Relaxed structures: Sb2SeTe2

In Sb2SeTe2, one Sb atom in 14 was replaced by Be or Ca. All runs used one cell of 35 atoms, in which the atoms and the lattice relaxed.

Sb2SeTe2 (R-3m), relaxed in r2SCAN+D4 (our DFT code):
{"group": "R-3m", "cell": {"a": 4.207, "c": 30.751}, "sites": [["Sb", "6c", 0, 0, 0.3915], ["Se", "3a", 0, 0, 0], ["Te", "6c", 0, 0, 0.2192]]}

Sb2SeTe2 (R-3m), relaxed in HSE06+D3(BJ) (our DFT code):
{"group": "R-3m", "cell": {"a": 4.127, "c": 29.215}, "sites": [["Sb", "6c", 0, 0, 0.3934], ["Se", "3a", 0, 0, 0], ["Te", "6c", 0, 0, 0.2142]]}

Be substituting for Sb in Sb2SeTe2 (R-3m), 1 in 14, relaxed in r2SCAN+D3(BJ) (our DFT code):
{"group": "R3", "cell": {"a": 10.999, "c": 30.705}, "sites": [["Be", "3a", 0, 0, 0.1427], ["Sb", "3a", 0, 0, 0.9643], ["Sb", "9b", 0.0401, 0.2377, 0.6299], ["Sb", "9b", 0.0477, 0.241, 0.8473], ["Sb", "9b", 0.1406, 0.7111, 0.9646], ["Sb", "9b", 0.1452, 0.7205, 0.181], ["Se", "3a", 0, 0, 0.5716], ["Se", "9b", 0.0482, 0.2398, 0.2399], ["Se", "9b", 0.1414, 0.7127, 0.572], ["Te", "3a", 0, 0, 0.3548], ["Te", "3a", 0, 0, 0.7908], ["Te", "9b", 0.0488, 0.2389, 0.0206], ["Te", "9b", 0.0491, 0.2378, 0.457], ["Te", "9b", 0.1436, 0.7158, 0.3545], ["Te", "9b", 0.1488, 0.7132, 0.7918]]}

Be substituting for Sb in Sb2SeTe2 (R-3m), 1 in 14, relaxed in rVV10 (our DFT code):
{"group": "R3", "cell": {"a": 11.254, "c": 30.635}, "sites": [["Be", "3a", 0, 0, 0.8594], ["Sb", "3a", 0, 0, 0.0344], ["Sb", "9b", 0.0443, 0.8067, 0.7004], ["Sb", "9b", 0.0547, 0.8124, 0.4872], ["Sb", "9b", 0.135, 0.4289, 0.0355], ["Sb", "9b", 0.14, 0.4256, 0.8208], ["Se", "3a", 0, 0, 0.4284], ["Se", "9b", 0.0466, 0.8083, 0.0949], ["Se", "9b", 0.1409, 0.4257, 0.4266], ["Te", "3a", 0, 0, 0.2118], ["Te", "3a", 0, 0, 0.6428], ["Te", "9b", 0.0458, 0.8175, 0.8769], ["Te", "9b", 0.049, 0.8101, 0.3095], ["Te", "9b", 0.143, 0.4276, 0.6436], ["Te", "9b", 0.145, 0.4283, 0.2123]]}

Be substituting for Sb in Sb2SeTe2 (R-3m), 1 in 14, relaxed in r2SCAN+D4 (our DFT code):
{"group": "R3", "cell": {"a": 11.019, "c": 30.912}, "sites": [["Be", "3a", 0, 0, 0.7141], ["Sb", "3a", 0, 0, 0.5353], ["Sb", "9b", 0.04, 0.2378, 0.201], ["Sb", "9b", 0.0476, 0.241, 0.419], ["Sb", "9b", 0.1403, 0.7111, 0.5359], ["Sb", "9b", 0.1452, 0.7206, 0.7527], ["Se", "3a", 0, 0, 0.1429], ["Se", "9b", 0.0482, 0.2405, 0.8114], ["Se", "9b", 0.1414, 0.7128, 0.1434], ["Te", "3a", 0, 0, 0.363], ["Te", "3a", 0, 0, 0.9255], ["Te", "9b", 0.0488, 0.2388, 0.5914], ["Te", "9b", 0.0491, 0.2378, 0.0292], ["Te", "9b", 0.1437, 0.716, 0.9253], ["Te", "9b", 0.1488, 0.7133, 0.3638]]}

Be substituting for Sb in Sb2SeTe2 (R-3m), 1 in 14, relaxed in HSE06+D3(BJ) (our DFT code):
{"group": "R3", "cell": {"a": 10.801, "c": 29.329}, "sites": [["Be", "3a", 0, 0, 0.2824], ["Sb", "3a", 0, 0, 0.4618], ["Sb", "9b", 0.0449, 0.8083, 0.1296], ["Sb", "9b", 0.0535, 0.8119, 0.9162], ["Sb", "9b", 0.1364, 0.4283, 0.4637], ["Sb", "9b", 0.1405, 0.4258, 0.2497], ["Se", "3a", 0, 0, 0.8566], ["Se", "9b", 0.0456, 0.8078, 0.5233], ["Se", "9b", 0.1472, 0.4324, 0.8566], ["Te", "3a", 0, 0, 0.0695], ["Te", "3a", 0, 0, 0.6421], ["Te", "9b", 0.0461, 0.8167, 0.3067], ["Te", "9b", 0.0474, 0.8101, 0.7371], ["Te", "9b", 0.1428, 0.4273, 0.07], ["Te", "9b", 0.1446, 0.4284, 0.6429]]}

Ca substituting for Sb in Sb2SeTe2 (R-3m), 1 in 14, relaxed in r2SCAN+D3(BJ) (our DFT code):
{"group": "R3", "cell": {"a": 11.083, "c": 30.608}, "sites": [["Ca", "3a", 0, 0, 0.8981], ["Sb", "3a", 0, 0, 0.6796], ["Sb", "9b", 0.0498, 0.2365, 0.3443], ["Sb", "9b", 0.0533, 0.241, 0.5593], ["Sb", "9b", 0.1373, 0.7103, 0.8922], ["Sb", "9b", 0.144, 0.7149, 0.6774], ["Se", "3a", 0, 0, 0.2883], ["Se", "9b", 0.0514, 0.2372, 0.9526], ["Se", "9b", 0.1404, 0.7095, 0.2859], ["Te", "3a", 0, 0, 0.0681], ["Te", "3a", 0, 0, 0.5045], ["Te", "9b", 0.0412, 0.2359, 0.1701], ["Te", "9b", 0.0471, 0.2379, 0.7352], ["Te", "9b", 0.134, 0.715, 0.503], ["Te", "9b", 0.1457, 0.717, 0.0671]]}

Ca substituting for Sb in Sb2SeTe2 (R-3m), 1 in 14, relaxed in rVV10 (our DFT code):
{"group": "R3", "cell": {"a": 11.335, "c": 30.481}, "sites": [["Ca", "3a", 0, 0, 0.8158], ["Sb", "3a", 0, 0, 0.0337], ["Sb", "9b", 0.045, 0.8046, 0.4904], ["Sb", "9b", 0.0476, 0.8099, 0.7019], ["Sb", "9b", 0.1458, 0.4252, 0.8234], ["Sb", "9b", 0.1467, 0.4304, 0.0351], ["Se", "3a", 0, 0, 0.4265], ["Se", "9b", 0.0436, 0.807, 0.0951], ["Se", "9b", 0.147, 0.4295, 0.4284], ["Te", "3a", 0, 0, 0.2127], ["Te", "3a", 0, 0, 0.6435], ["Te", "9b", 0.0476, 0.8048, 0.8802], ["Te", "9b", 0.0503, 0.8122, 0.311], ["Te", "9b", 0.1393, 0.4297, 0.2137], ["Te", "9b", 0.1426, 0.4292, 0.6433]]}

Ca substituting for Sb in Sb2SeTe2 (R-3m), 1 in 14, relaxed in r2SCAN+D4 (our DFT code):
{"group": "R3", "cell": {"a": 11.104, "c": 30.797}, "sites": [["Ca", "3a", 0, 0, 0.1018], ["Sb", "3a", 0, 0, 0.3205], ["Sb", "9b", 0.0435, 0.8036, 0.7742], ["Sb", "9b", 0.0483, 0.8107, 0.9896], ["Sb", "9b", 0.1457, 0.4257, 0.107], ["Sb", "9b", 0.1468, 0.4304, 0.3226], ["Se", "3a", 0, 0, 0.7116], ["Se", "9b", 0.0428, 0.8069, 0.3807], ["Se", "9b", 0.1477, 0.4296, 0.7141], ["Te", "3a", 0, 0, 0.4947], ["Te", "3a", 0, 0, 0.9326], ["Te", "9b", 0.0484, 0.8003, 0.1631], ["Te", "9b", 0.0502, 0.8122, 0.6002], ["Te", "9b", 0.1385, 0.4308, 0.4959], ["Te", "9b", 0.1426, 0.4287, 0.9321]]}

Ca substituting for Sb in Sb2SeTe2 (R-3m), 1 in 14, relaxed in HSE06+D3(BJ) (our DFT code):
{"group": "R3", "cell": {"a": 10.894, "c": 29.252}, "sites": [["Ca", "3a", 0, 0, 0.8168], ["Sb", "3a", 0, 0, 0.0343], ["Sb", "9b", 0.0445, 0.8049, 0.4904], ["Sb", "9b", 0.0486, 0.8105, 0.7016], ["Sb", "9b", 0.1448, 0.426, 0.8236], ["Sb", "9b", 0.1474, 0.4302, 0.0345], ["Se", "3a", 0, 0, 0.4273], ["Se", "9b", 0.0437, 0.8077, 0.0952], ["Se", "9b", 0.1446, 0.4278, 0.4281], ["Te", "3a", 0, 0, 0.2146], ["Te", "3a", 0, 0, 0.642], ["Te", "9b", 0.0482, 0.8044, 0.8819], ["Te", "9b", 0.0517, 0.813, 0.3093], ["Te", "9b", 0.1395, 0.4303, 0.2153], ["Te", "9b", 0.1431, 0.4301, 0.6418]]}

Ca substituting for Sb in Sb2SeTe2 (R-3m), 1 in 14, relaxed in LDA (CP2K):
{"group": "R3", "cell": {"a": 11.026, "c": 29.573}, "sites": [["Ca", "3a", 0, 0, 0.2453], ["Sb", "3a", 0, 0, 0.4632], ["Sb", "9b", 0.0451, 0.8051, 0.918], ["Sb", "9b", 0.0476, 0.81, 0.1311], ["Sb", "9b", 0.1452, 0.4256, 0.2512], ["Sb", "9b", 0.1464, 0.43, 0.4641], ["Se", "3a", 0, 0, 0.8558], ["Se", "9b", 0.0446, 0.8083, 0.5238], ["Se", "9b", 0.1463, 0.4288, 0.857], ["Te", "3a", 0, 0, 0.0718], ["Te", "3a", 0, 0, 0.6416], ["Te", "9b", 0.0477, 0.8045, 0.3093], ["Te", "9b", 0.0504, 0.8122, 0.739], ["Te", "9b", 0.1394, 0.4299, 0.6425], ["Te", "9b", 0.1425, 0.4291, 0.0715]]}
